Relaxed structures: BaCu3O4

In BaCu3O4, one Cu atom in 12 (site 2 of 2) was replaced by Al, Fe or Au. All runs used one cell of 32 atoms, in which the atoms and the lattice relaxed.

Al substituting for Cu (site 2 of 2) in BaCu3O4 (Cmmm), 1 in 12, spin-polarized, relaxed in PBEsol:
32
Lattice="-5.4705 0 -3.9035 5.4705 0 -3.9035 0 -10.9858 3.9035" pbc="T T T"
Cu 0.004 -2.73 -5.855
O 1.461 -1.464 -5.855
O -1.395 -1.413 -5.855
Ba 0 -10.96 -3.903
Cu 2.735 -10.956 -1.952
O -1.395 -9.566 -1.952
O 1.369 -9.578 -1.952
Cu -0.004 -8.257 -1.952
Cu -2.735 -8.217 -1.952
Cu 2.735 -8.224 -1.952
O -4.118 -6.905 -1.952
O -1.352 -6.905 -1.952
O 1.322 -6.894 -1.952
O 4.148 -6.894 -1.952
Cu -5.444 -5.468 -1.952
Cu -0.027 -5.468 -1.952
O 1.348 -4.083 -1.952
O 4.122 -4.083 -1.952
O -4.027 -4.017 -1.952
O -1.443 -4.017 -1.952
Cu 2.735 -2.773 -1.952
Al -2.735 -2.749 -1.952
Cu -0.004 -2.73 -1.952
O -1.461 -1.464 -1.952
O 1.395 -1.413 -1.952
Cu 2.735 0.001 -1.952
Ba 0 -10.96 0
Ba -2.735 -5.584 0.033
Ba 2.735 -5.584 -0.033
O -1.369 -9.578 1.952
O 1.395 -9.566 1.952
Cu 0.004 -8.257 1.952

Fe substituting for Cu (site 2 of 2) in BaCu3O4 (Cmmm), 1 in 12, spin-polarized, relaxed in PBEsol:
32
Lattice="-5.4661 0 -3.9291 5.4661 0 -3.9291 0 -10.9654 3.9291" pbc="T T T"
Cu -0.005 -2.714 -5.894
O 1.461 -1.456 -5.894
O -1.391 -1.39 -5.894
Ba 0 -10.953 -3.929
Ba 2.733 -5.518 -3.892
Cu -2.733 -10.957 -1.965
Cu 2.733 -10.943 -1.965
O 1.37 -9.573 -1.965
O -1.401 -9.54 -1.965
Cu -2.733 -8.187 -1.965
Cu 0.004 -8.246 -1.965
Cu 2.733 -8.212 -1.965
O -4.118 -6.894 -1.965
O -1.348 -6.894 -1.965
O 1.335 -6.885 -1.965
O 4.131 -6.885 -1.965
Cu -5.448 -5.479 -1.965
Cu -0.018 -5.479 -1.965
O 1.341 -4.077 -1.965
O 4.125 -4.077 -1.965
O -4.064 -4.034 -1.965
O -1.402 -4.034 -1.965
Fe -2.733 -2.801 -1.965
Cu 2.733 -2.758 -1.965
Cu 0.005 -2.714 -1.965
O -1.461 -1.456 -1.965
O 1.391 -1.39 -1.965
Ba 0 -10.953 0
Ba 2.733 -5.518 -0.037
O -1.37 -9.573 1.965
O 1.401 -9.54 1.965
Cu -0.004 -8.246 1.965

Au substituting for Cu (site 2 of 2) in BaCu3O4 (Cmmm), 1 in 12, spin-polarized, relaxed in PBEsol:
32
Lattice="-5.531 0 -3.9129 5.531 0 -3.9129 0 -11.0221 3.9129" pbc="T T T"
Cu -0.082 -2.726 -5.869
O -1.44 -1.398 -5.869
O 1.345 -1.364 -5.869
Ba 0 -10.981 -3.913
Cu -2.765 -11.007 -1.956
Cu 2.765 -10.965 -1.956
O -1.424 -9.588 -1.956
O 1.395 -9.597 -1.956
Cu 0 -8.294 -1.956
Cu 2.765 -8.253 -1.956
Cu -2.765 -8.235 -1.956
O -4.173 -6.946 -1.956
O -1.358 -6.946 -1.956
O 1.361 -6.949 -1.956
O 4.17 -6.949 -1.956
Cu 0.032 -5.555 -1.956
Cu 5.499 -5.555 -1.956
O -4.276 -4.114 -1.956
O -1.255 -4.114 -1.956
O 1.389 -4.12 -1.956
O 4.142 -4.12 -1.956
Au -2.765 -2.784 -1.956
Cu 2.765 -2.784 -1.956
Cu 0.082 -2.726 -1.956
O -1.345 -1.364 -1.956
O 1.44 -1.398 -1.956
Ba 0 -10.981 0
Ba -2.765 -5.553 0.015
Ba 2.765 -5.553 -0.015
O -1.395 -9.597 1.956
O 1.424 -9.588 1.956
Cu 0 -8.294 1.956
